Crystal record: Nb2MoAlC2 (P63mc)

The starting structure is that of Nb3AlC2 (P6_3/mmc), with 1/3 of the Nb replaced by Mo in one ordered arrangement.

Our DFT code relaxed the cell in r2SCAN, with our DFT code's soft PAW datasets, plane waves to 500 eV, Gaussian smearing of 0.1 eV. A copy was also relaxed with PBEsol (our DFT code).

Computing times, on virtual CPUs of a shared AMD EPYC server
Method | k-points | One run
r2SCAN (our DFT code) | 12×12×2 | 76 s on 1 CPU
PBEsol (our DFT code) | 12×12×2 | 52 s on 1 CPU
MS2 (GPAW) | 12×12×2 | not given
HSE06 (our DFT code) | 11×11×2 | 58 s on 6 CPUs
One run is the wall time to compute the 12-atom cell from scratch, at fixed geometry with those k-points, plus any analysis of its bands, orbitals and charges, which differs between methods.

The formation energy's elemental references include diamond-cubic C. The resistivity is only the part that phonons cause in a perfect, ordered crystal, by the Boltzmann equation with harmonic phonons and no thermal expansion. In tests, half of 74 compounds measured 1.1 to 2 times r2SCAN's value, or 1.2 to 2.1 times PBEsol's, in part from their defects. A quarter measured more, carbides often several times as much, and a few about a third less than was computed. The mean over directions is the inverse of the mean conductivity, and is near a polycrystal's value.

{"space_group": "P63mc (No. 186)", "abc_angstrom": [3.085, 3.085, 18.977], "angles": [90, 90, 120], "sites": [["C", "2b", 0.3333, 0.6667, 0.432], ["C", "2b", 0.3333, 0.6667, 0.0725], ["Al", "2a", 0, 0, 0.2463], ["Nb", "2b", 0.6667, 0.3333, 0.3652], ["Nb", "2a", 0, 0, 0.0014], ["Mo", "2b", 0.6667, 0.3333, 0.1326]]}

At 0 K, r2SCAN finds no imaginary vibration in a supercell of 600 atoms.

Property | Method and value
Formation energy (eV/atom) | r2SCAN gives −0.524, PBEsol gives −0.501
Volume per atom (Å³) | r2SCAN gives 13.04, PBEsol gives 12.81
Resistivity from phonons at 300 K (mean over directions), in μΩ cm | r2SCAN gives 65.8, PBEsol gives 53.9
Bulk modulus (GPa) | PBEsol gives 225

It has no band gap in r2SCAN, and the states at the Fermi level are mainly Nb d and Mo d. It has none in HSE06 either.